Relaxed structures: Si3Se2O4

In Si3Se2O4, one Si atom in 9 (4-fold site) was replaced by B, Ge or Sb. All runs used one cell of 27 atoms, in which the atoms and the lattice relaxed.

B substituting for Si (4-fold site) in Si3Se2O4 (C2), 1 in 9, relaxed in PBE:
27
Lattice="2.7517 -4.7661 6.0395 5.7141 0.507 -5.7382 3.2961 4.695 5.7382" pbc="T T T"
Se 5.708 -0.878 -3.109
Si 7.346 -1.779 -1.778
O 7.679 -0.399 -0.946
Se 4.56 1.243 -0.499
Si 2.747 0.049 0.156
Si 8.55 0.291 0.238
O 6.503 3.732 0.953
O 3.406 -1.125 1.074
O 1.693 0.908 1.074
O 7.594 1.293 1.074
O 9.162 -0.872 1.194
Si 7.204 2.622 1.909
Si 4.094 -2.283 1.991
Se 6.034 -1.31 2.646
O 3 -2.687 3.148
O 6.172 2.212 3.093
O 8.737 -2.342 3.376
Si 4.81 2.613 3.925
B 7.608 -1.877 4.093
O 5.147 3.998 4.737
O 7.77 -0.666 4.811
Se 4.771 0.745 5.256
Se 10.539 1.15 5.425
Si 8.591 0.071 5.994
O 7.606 1.069 6.811
Si 4.072 -2.506 7.931
Se 5.981 -1.358 8.5

Ge substituting for Si (4-fold site) in Si3Se2O4 (C2), 1 in 9, relaxed in PBE:
27
Lattice="2.7185 -4.7085 6.0609 5.801 0.4519 -5.8686 3.2919 4.7979 5.8686" pbc="T T T"
Si 7.418 -1.777 -1.824
O 7.758 -0.364 -1.027
Se 4.684 0.98 -0.43
Si 2.698 -0.007 0.099
Si 8.598 0.354 0.176
O 1.724 0.993 0.93
O 6.581 3.758 0.971
O 3.284 -1.189 1.053
O 9.217 -0.808 1.135
O 7.598 1.301 1.053
Si 7.277 2.641 1.93
Si 4.015 -2.288 2.007
Se 5.862 -1.061 2.536
Se 9.138 3.796 2.557
O 6.236 2.273 3.133
O 3.006 -2.643 3.237
O 8.981 -2.376 3.292
Si 4.842 2.685 3.929
Ge 7.412 -1.945 4.083
O 5.178 4.095 4.738
O 7.824 -0.37 4.875
Se 4.727 0.936 5.418
Se 10.609 1.285 5.53
Si 8.667 0.242 6.114
O 7.686 1.167 7.045
Si 4.132 -2.404 7.921
Se 6.007 -1.244 8.505

Sb substituting for Si (4-fold site) in Si3Se2O4 (C2), 1 in 9, spin-polarized, relaxed in PBE:
27
Lattice="2.7333 -4.7342 6.183 5.789 0.4891 -5.9398 3.318 4.7688 5.9398" pbc="T T T"
Se 5.841 -0.934 -3.241
Si 7.448 -1.741 -1.778
O 7.779 -0.332 -0.974
Se 4.799 0.714 -0.078
Si 2.686 -0.105 0.146
Si 8.665 0.383 0.198
O 1.743 1.009 0.875
O 6.647 3.794 1.003
O 2.901 -1.414 1.085
O 7.697 1.355 1.085
Si 3.928 -2.255 2.023
Si 7.339 2.679 1.971
Se 5.693 -0.834 2.247
O 6.277 2.269 3.143
O 9.026 -2.363 3.321
O 3.065 -2.626 3.369
Si 4.891 2.687 3.947
Sb 7.26 -2.054 4.176
O 5.251 4.103 4.74
O 7.875 -0.369 5.031
Se 4.787 0.892 5.41
Se 10.655 1.275 5.635
Si 8.717 0.246 6.275
O 3.495 -1.263 7.106
O 7.739 1.141 7.234
Si 4.191 -2.43 8.017
Se 6.051 -1.266 8.657
